Relaxed structures: Ge8S3Se3Te2

In Ge8S3Se3Te2, one Ge atom in 16 (site 2 of 6) was replaced by Al, Ga or Pb. All runs used one cell of 32 atoms, in which the atoms and the lattice relaxed.

Ge8S3Se3Te2 (Cm), relaxed in r2SCAN+rVV10:
{"group": "Cm", "cell": {"a": 9.148, "b": 7.639, "c": 11.018, "beta": 90.31}, "sites": [["Ge", "2a", 0.1889, 0, 0.629], ["Ge", "2a", 0.2007, 0.5, 0.6155], ["Ge", "2a", 0.3079, 0.5, 0.1168], ["Ge", "2a", 0.3184, 0, 0.1281], ["Ge", "4b", 0.0792, 0.2605, 0.3773], ["Ge", "4b", 0.4242, 0.268, 0.8655], ["S", "2a", 0.1021, 0, 0.8393], ["S", "4b", 0.3632, 0.2439, 0.6537], ["Se", "2a", 0.3891, 0, 0.3544], ["Se", "4b", 0.1295, 0.245, 0.1505], ["Te", "2a", 0.1239, 0.5, 0.8589], ["Te", "2a", 0.3767, 0.5, 0.3639]]}

Ge8S3Se3Te2 (Cm), relaxed in rVV10:
{"group": "Cm", "cell": {"a": 9.154, "b": 7.902, "c": 11.279, "beta": 90.31}, "sites": [["Ge", "2a", 0.1928, 0, 0.6305], ["Ge", "2a", 0.2016, 0.5, 0.6182], ["Ge", "2a", 0.3071, 0.5, 0.1182], ["Ge", "2a", 0.3149, 0, 0.1287], ["Ge", "4b", 0.0768, 0.2617, 0.376], ["Ge", "4b", 0.4267, 0.2702, 0.8638], ["S", "2a", 0.1107, 0, 0.8415], ["S", "4b", 0.3696, 0.2458, 0.6518], ["Se", "2a", 0.3808, 0, 0.3561], ["Se", "4b", 0.1228, 0.2463, 0.1482], ["Te", "2a", 0.1266, 0.5, 0.8618], ["Te", "2a", 0.3735, 0.5, 0.3654]]}

Al substituting for Ge (site 2 of 6) in Ge8S3Se3Te2 (Cm), 1 in 16, spin-polarized, relaxed in r2SCAN+rVV10:
32
Lattice="0 7.6406 0 -9.1878 0 -0.0081 -4.5847 -3.8203 10.8757" pbc="T T T"
Al -7.197 0 1.162
Ge -2.815 3.82 1.216
Ge -2.913 0 1.374
Ge -7.528 3.82 1.358
Se -1.192 1.873 1.632
Se -5.775 1.982 1.595
Se -5.775 5.658 1.595
Se -1.192 5.768 1.632
Te -8.058 0 3.828
Se -8.157 3.82 3.849
Se -3.582 0 3.86
Te -3.458 3.82 3.952
Ge -5.314 1.834 4.112
Ge -9.885 1.982 4.118
Ge -9.885 5.658 4.118
Ge -5.314 5.807 4.112
Ge -6.463 0 6.646
Ge -11.079 3.82 6.676
Ge -10.965 0 6.837
Ge -6.339 3.82 6.828
S -7.937 -1.958 7.09
S -7.937 1.958 7.09
S -3.354 -1.875 7.163
S -3.354 1.875 7.163
S -10.109 0 9.136
S -5.565 3.82 9.163
Te -5.732 0 9.346
Ge -8.475 -1.762 9.426
Ge -8.475 1.762 9.426
Te -10.297 3.82 9.363
Ge -13.119 -2.074 9.506
Ge -13.119 2.074 9.506

Al substituting for Ge (site 2 of 6) in Ge8S3Se3Te2 (Cm), 1 in 16, spin-polarized, relaxed in rVV10:
32
Lattice="0 7.9008 0 -9.1618 0 -0.0472 -4.5258 -3.9504 11.2005" pbc="T T T"
Al -7.13 0 1.327
Ge -2.755 3.95 1.271
Ge -2.822 0 1.398
Ge -7.458 3.95 1.393
Se -1.068 1.946 1.642
Se -5.666 2.03 1.628
Se -5.666 5.871 1.628
Se -1.068 5.955 1.642
Te -7.974 0 4
Se -3.442 0 3.966
Se -8.032 3.95 3.955
Te -3.368 3.95 4.085
Ge -5.228 1.886 4.213
Ge -9.825 2.065 4.17
Ge -9.825 5.836 4.17
Ge -5.228 6.015 4.213
Ge -6.464 0 6.863
Ge -11.024 3.95 6.89
Ge -10.93 0 7.021
Ge -6.348 3.95 7.041
S -7.981 -2.021 7.263
S -3.384 -1.946 7.311
S -3.384 1.946 7.311
S -7.981 2.021 7.263
S -10.16 0 9.403
S -5.595 3.95 9.431
Te -5.746 0 9.626
Ge -13.075 -2.141 9.668
Ge -8.481 -1.816 9.658
Ge -8.481 1.816 9.658
Ge -13.075 2.141 9.668
Te -10.338 3.95 9.677

Ga substituting for Ge (site 2 of 6) in Ge8S3Se3Te2 (Cm), 1 in 16, relaxed in r2SCAN+rVV10:
32
Lattice="0 7.6344 0 -9.1599 0 0.032 -4.619 -3.8172 10.9255" pbc="T T T"
Ga -7.373 0 1.184
Ge -2.808 3.817 1.247
Ge -2.915 0 1.4
Ge -7.464 3.817 1.407
Se -5.75 1.967 1.604
Se -5.75 5.667 1.604
Se -1.188 1.867 1.665
Se -1.188 5.767 1.665
Se -3.577 0 3.881
Se -8.126 3.817 3.91
Te -8.041 0 3.972
Te -3.465 3.817 3.978
Ge -5.322 1.828 4.09
Ge -5.322 5.807 4.09
Ge -9.865 1.993 4.191
Ge -9.865 5.641 4.191
Ge -6.497 0 6.658
Ge -11.062 3.817 6.763
Ge -10.971 0 6.911
Ge -6.348 3.817 6.859
S -7.95 -1.959 7.131
S -7.95 1.959 7.131
S -3.381 -1.876 7.215
S -3.381 1.876 7.215
S -10.096 0 9.199
S -5.594 3.817 9.209
Te -5.759 0 9.414
Te -10.274 3.817 9.414
Ge -8.465 -1.766 9.469
Ge -8.465 1.766 9.469
Ge -13.125 -2.072 9.593
Ge -13.125 2.072 9.593

Ga substituting for Ge (site 2 of 6) in Ge8S3Se3Te2 (Cm), 1 in 16, relaxed in rVV10:
32
Lattice="0 7.9456 0 -9.025 0 -0.0728 -4.4246 -3.9728 11.3171" pbc="T T T"
Ga -7.149 0 1.298
Ge -2.741 0 1.438
Ge -7.218 3.973 1.409
Ge -2.66 3.973 1.351
Se -5.46 2.05 1.607
Se -5.46 5.895 1.607
Se -0.972 1.947 1.67
Se -0.972 5.999 1.67
Se -3.323 0 4.005
Se -7.829 3.973 3.989
Te -7.782 0 4.168
Ge -5.124 1.891 4.156
Ge -9.628 2.085 4.167
Te -3.253 3.973 4.178
Ge -9.628 5.861 4.167
Ge -5.124 6.054 4.156
Ge -6.412 0 6.931
Ge -10.869 3.973 6.962
Ge -10.766 0 7.09
Ge -6.257 3.973 7.121
S -7.902 -2.038 7.328
S -7.902 2.038 7.328
S -3.369 -1.949 7.367
S -3.369 1.949 7.367
S -10.037 0 9.493
S -5.54 3.973 9.523
Ge -8.363 -1.829 9.727
Ge -8.363 1.829 9.727
Ge -3.865 -2.139 9.765
Te -5.71 0 9.762
Ge -3.865 2.139 9.765
Te -10.23 3.973 9.762

Pb substituting for Ge (site 2 of 6) in Ge8S3Se3Te2 (Cm), 1 in 16, relaxed in r2SCAN+rVV10:
32
Lattice="0 7.7122 0 -9.1309 0 -0.0163 -4.5463 -3.8561 11.1326" pbc="T T T"
Pb -7.576 0 1.082
Ge -7.375 3.856 1.45
Ge -2.85 3.856 1.391
Ge -2.933 0 1.499
Se -1.208 1.89 1.746
Se -5.65 2.031 1.67
Se -5.65 5.681 1.67
Se -1.208 5.822 1.746
Se -8.083 3.856 3.945
Se -3.555 0 3.973
Te -3.428 3.856 4.108
Te -8 0 4.15
Ge -5.295 1.847 4.159
Ge -9.823 2.023 4.225
Ge -9.823 5.689 4.225
Ge -5.295 5.865 4.159
Ge -6.398 0 6.848
Ge -10.955 3.856 6.798
Ge -10.826 0 7
Ge -6.31 3.856 6.976
S -7.874 -1.966 7.281
S -3.3 -1.873 7.254
S -3.3 1.873 7.254
S -7.874 1.966 7.281
S -10.046 0 9.323
S -5.493 3.856 9.287
Ge -13.008 -2.056 9.532
Ge -13.008 2.056 9.532
Te -10.197 3.856 9.49
Ge -8.407 -1.776 9.613
Te -5.678 0 9.576
Ge -8.407 1.776 9.613

Pb substituting for Ge (site 2 of 6) in Ge8S3Se3Te2 (Cm), 1 in 16, relaxed in rVV10:
32
Lattice="0 7.988 0 -9.1052 0 -0.0095 -4.5423 -3.994 11.4083" pbc="T T T"
Pb -7.545 0 1.162
Ge -2.851 3.994 1.433
Ge -2.91 0 1.546
Ge -7.348 3.994 1.495
Se -5.58 2.1 1.677
Se -5.58 5.888 1.677
Se -1.155 1.968 1.751
Se -1.155 6.02 1.751
Se -3.478 0 4.094
Se -7.993 3.994 4.067
Ge -5.271 1.906 4.239
Te -3.393 3.994 4.22
Ge -5.271 6.082 4.239
Te -7.948 0 4.276
Ge -9.789 2.103 4.304
Ge -9.789 5.885 4.304
Ge -10.937 3.994 7.016
Ge -6.375 0 7.079
Ge -10.833 0 7.194
Ge -6.316 3.994 7.184
S -7.907 -2.02 7.446
S -3.359 -1.956 7.409
S -7.907 2.02 7.446
S -3.359 1.956 7.409
S -10.103 0 9.579
S -5.548 3.994 9.557
Ge -12.981 -2.146 9.762
Ge -8.407 -1.822 9.832
Ge -8.407 1.822 9.832
Ge -12.981 2.146 9.762
Te -10.201 3.994 9.767
Te -5.687 0 9.869
